Relaxed structures: WMoSe3Te

In WMoSe3Te, one Se atom in 18 (site 2 of 3) was replaced by P or As. All runs used one cell of 36 atoms, in which the atoms and the lattice relaxed.

P substituting for Se (site 2 of 3) in WMoSe3Te (P-6m2), 1 in 18, relaxed in r2SCAN+rVV10:
{"group": "P31m", "cell": {"a": 5.815, "c": 26.633}, "sites": [["Mo", "1a", 0, 0, 0.0027], ["Mo", "1a", 0, 0, 0.4985], ["Mo", "2b", "1/3", "2/3", 0.0031], ["Mo", "2b", "1/3", "2/3", 0.4986], ["P", "1a", 0, 0, 0.1835], ["Se", "1a", 0, 0, 0.3028], ["Se", "1a", 0, 0, 0.6965], ["Se", "1a", 0, 0, 0.8202], ["Se", "2b", "1/3", "2/3", 0.1786], ["Se", "2b", "1/3", "2/3", 0.3006], ["Se", "2b", "1/3", "2/3", 0.6965], ["Se", "2b", "1/3", "2/3", 0.8202], ["Se", "3c", 0, 0.3317, 0.0644], ["Se", "3c", 0, 0.3338, 0.9413], ["Te", "3c", 0, 0.3333, 0.5687], ["Te", "3c", 0, 0.3334, 0.4283], ["W", "3c", 0, 0.3263, 0.2392], ["W", "3c", 0, 0.3333, 0.7584]]}

P substituting for Se (site 2 of 3) in WMoSe3Te (P-6m2), 1 in 18, relaxed in rVV10:
{"group": "P31m", "cell": {"a": 5.91, "c": 26.732}, "sites": [["Mo", "1a", 0, 0, 0.0021], ["Mo", "1a", 0, 0, 0.4988], ["Mo", "2b", "1/3", "2/3", 0.0025], ["Mo", "2b", "1/3", "2/3", 0.4989], ["P", "1a", 0, 0, 0.1834], ["Se", "1a", 0, 0, 0.304], ["Se", "1a", 0, 0, 0.6956], ["Se", "1a", 0, 0, 0.8209], ["Se", "2b", "1/3", "2/3", 0.1781], ["Se", "2b", "1/3", "2/3", 0.3019], ["Se", "2b", "1/3", "2/3", 0.6955], ["Se", "2b", "1/3", "2/3", 0.8209], ["Se", "3c", 0, 0.3315, 0.0647], ["Se", "3c", 0, 0.3339, 0.9399], ["Te", "3c", 0, 0.3332, 0.5699], ["Te", "3c", 0, 0.3337, 0.4276], ["W", "3c", 0, 0.326, 0.2395], ["W", "3c", 0, 0.3334, 0.7582]]}

As substituting for Se (site 2 of 3) in WMoSe3Te (P-6m2), 1 in 18, spin-polarized, relaxed in r2SCAN+rVV10:
{"group": "P31m", "cell": {"a": 5.819, "c": 26.669}, "sites": [["As", "1a", 0, 0, 0.8208], ["Mo", "1a", 0, 0, 0.5012], ["Mo", "1a", 0, 0, 0.998], ["Mo", "2b", "1/3", "2/3", 0.5011], ["Mo", "2b", "1/3", "2/3", 0.9978], ["Se", "1a", 0, 0, 0.1803], ["Se", "1a", 0, 0, 0.3037], ["Se", "1a", 0, 0, 0.6972], ["Se", "2b", "1/3", "2/3", 0.1803], ["Se", "2b", "1/3", "2/3", 0.3037], ["Se", "2b", "1/3", "2/3", 0.6975], ["Se", "2b", "1/3", "2/3", 0.8201], ["Se", "3c", 0, 0.6664, 0.0593], ["Se", "3c", 0, 0.6677, 0.9364], ["Te", "3c", 0, 0.6666, 0.5713], ["Te", "3c", 0, 0.6667, 0.4311], ["W", "3c", 0, 0.6667, 0.242], ["W", "3c", 0, 0.6689, 0.7591]]}

As substituting for Se (site 2 of 3) in WMoSe3Te (P-6m2), 1 in 18, spin-polarized, relaxed in rVV10:
{"group": "P31m", "cell": {"a": 5.913, "c": 26.781}, "sites": [["As", "1a", 0, 0, 0.8216], ["Mo", "1a", 0, 0, 0.5008], ["Mo", "1a", 0, 0, 0.9987], ["Mo", "2b", "1/3", "2/3", 0.5008], ["Mo", "2b", "1/3", "2/3", 0.9985], ["Se", "1a", 0, 0, 0.1794], ["Se", "1a", 0, 0, 0.3045], ["Se", "1a", 0, 0, 0.6961], ["Se", "2b", "1/3", "2/3", 0.1794], ["Se", "2b", "1/3", "2/3", 0.3045], ["Se", "2b", "1/3", "2/3", 0.6963], ["Se", "2b", "1/3", "2/3", 0.8207], ["Se", "3c", 0, 0.6663, 0.0608], ["Se", "3c", 0, 0.6678, 0.9363], ["Te", "3c", 0, 0.6666, 0.5718], ["Te", "3c", 0, 0.6667, 0.4299], ["W", "3c", 0, 0.6667, 0.2419], ["W", "3c", 0, 0.6691, 0.7589]]}
